Crystal record: La2AlSn (Amm2)

La2AlSn was modelled from La2AlSi (Amm2) by replacing Si by Sn.

r2SCAN: meta-GGA DFT (our DFT code), gave the structure
HSE06: hybrid DFT (our DFT code), relaxed for itself
PBEsol: plane-wave DFT (our DFT code), relaxed for itself
MACE-MPA-0: machine-learned potential, relaxed for itself

Computing times, on virtual CPUs of a shared Intel Xeon server
Method | k-points | One run
r2SCAN (our DFT code) | 9×8×8 | 2.6 min on 1 CPU
PBEsol (our DFT code) | 9×8×8 | 74 s on 1 CPU
TPSS (VASP) | 9×8×8 | not given
MS0 (VASP) | 9×8×8 | not given
HSE06 (our DFT code) | 7×7×7 | 1.9 min on 4 CPUs
MACE-MPA-0 | n/a | under 1 s on 1 CPU
One run is the wall time to compute the 4-atom cell from scratch, at fixed geometry with those k-points, plus any analysis of its bands, orbitals and charges, which differs between methods.

The Fermi velocity is from interpolated bands, which at times puts it 10 to 20% too low. HSE06 tends to make a metal's bands too wide and its moments too large, so a GGA is often nearer to measurement. The density of states is a broadened average over interpolated bands, and can be 20% or more from the value at the Fermi level itself.

Orthorhombic, Amm2 (No. 38), with a = 4.373 Å, b = 4.775 Å, c = 11.920 Å
Al 2a (0, 0, 0.2831)
Sn 2b (1/2, 0, 0.4317)
La 2a (0, 0, 0.9997), 2b (1/2, 0, 0.7197)

At 0 K, r2SCAN finds no imaginary vibration at the zone centre.

Property | r2SCAN | HSE06 | PBEsol | MACE-MPA-0
Formation energy (eV/atom) | −0.708 | −0.751 | −0.611 | −0.630
Volume per atom (Å³) | 31.12 | 30.92 | 29.72 | 30.68
Bulk modulus (GPa) | n/a | 55 | 55 | 48
Density of states at E_F (states/eV per atom) | 0.94 | 0.79 | 1.05 | n/a
Shear modulus (GPa) | n/a | 32 | 26 | 26
Debye temperature from elasticity (K) | n/a | 251 | 225 | 227
Highest phonon at Γ (cm⁻¹) | 244 | 251 | 257 | 218
Mean Fermi velocity (10⁵ m/s) | 2.4 | 2.9 | 2.3 | n/a

It has no band gap in r2SCAN, and the states at the Fermi level are mainly La d. It has none in HSE06 either. RPA@r2SCAN in the program VASP has no result, as it didn't converge within the allowed steps.